Crystal record: BeAg4O6 (R-3m)

This crystal was derived from BeCu4O6 (R-3m; itself made from MgAg4O6 by substitution) by replacing Cu by Ag.

How was it computed?
VASP relaxed the cell in PBE, with PBE PAW potentials (Be, O, Ag), a 520 eV cutoff, Gaussian smearing of 0.1 eV. A copy was also relaxed with the machine-learned potential SevenNet-l3i5.

Computing times, on virtual CPUs of a shared server
Method | k-points | One run
PBE (VASP) | 6×6×6 | 2.9 min on 1 CPU
rSCAN (VASP) | 6×6×6 | 4.4 min on 4 CPUs
SevenNet-l3i5 | n/a | under 1 s on 1 CPU
One run is the wall time to compute the 11-atom cell from scratch, at fixed geometry with those k-points, plus any analysis of its bands, orbitals and charges, which differs between methods.

A machine-learned potential finds that this structure, once disturbed, distorts and gains at least 51 meV per atom.

Where are the atoms?
data_BeAg4O6
_symmetry_space_group_name_H-M 'R-3m'
_symmetry_Int_Tables_number 166
_cell_length_a 6.743
_cell_length_b 6.743
_cell_length_c 12.375
_cell_angle_alpha 90
_cell_angle_beta 90
_cell_angle_gamma 120
loop_
_atom_site_label
_atom_site_fract_x
_atom_site_fract_y
_atom_site_fract_z
Be1 0 0 0.5
O1 0.2034 0.4068 0.0773
Ag1 0 0.5 0
Ag2 0 0 0

Be has 6 O at 1.88 Å.

What is known of its stability?
At 0 K, SevenNet-l3i5 finds it unstable, with imaginary vibration at the zone centre (down to 294i cm⁻¹).

What does the calculation predict?
Property | Method and value
Formation energy (eV/atom) | PBE gives −0.421, SevenNet-l3i5 gives −0.276
Volume per atom (Å³) | PBE gives 14.77, SevenNet-l3i5 gives 15.00

It has no band gap in PBE. Local-orbital optB88-vdW in the program SIESTA disagrees on the formation energy, giving −0.555 eV/atom.